Relaxed structures: PdAg5Sn2

In PdAg5Sn2, every Ag atom was replaced by Ni, Cu or Au. Each began in the structure of PdAg5Sn2, and the atoms and the lattice relaxed within its symmetry.

PdNi5Sn2 (Pmm2), held on the lattice of PdAg5Sn2, spin-polarized, relaxed in PBE (VASP):
{"group": "Pmm2", "cell": {"a": 4.807, "b": 5.935, "c": 5.272}, "sites": [["Ni", "1c", 0.5, 0, 0.7402], ["Ni", "2g", 0, 0.2096, 0.8226], ["Ni", "2h", 0.5, 0.214, 0.1557], ["Pd", "1b", 0, 0.5, 0.2125], ["Sn", "1a", 0, 0, 0.3266], ["Sn", "1d", 0.5, 0.5, 0.7642]]}
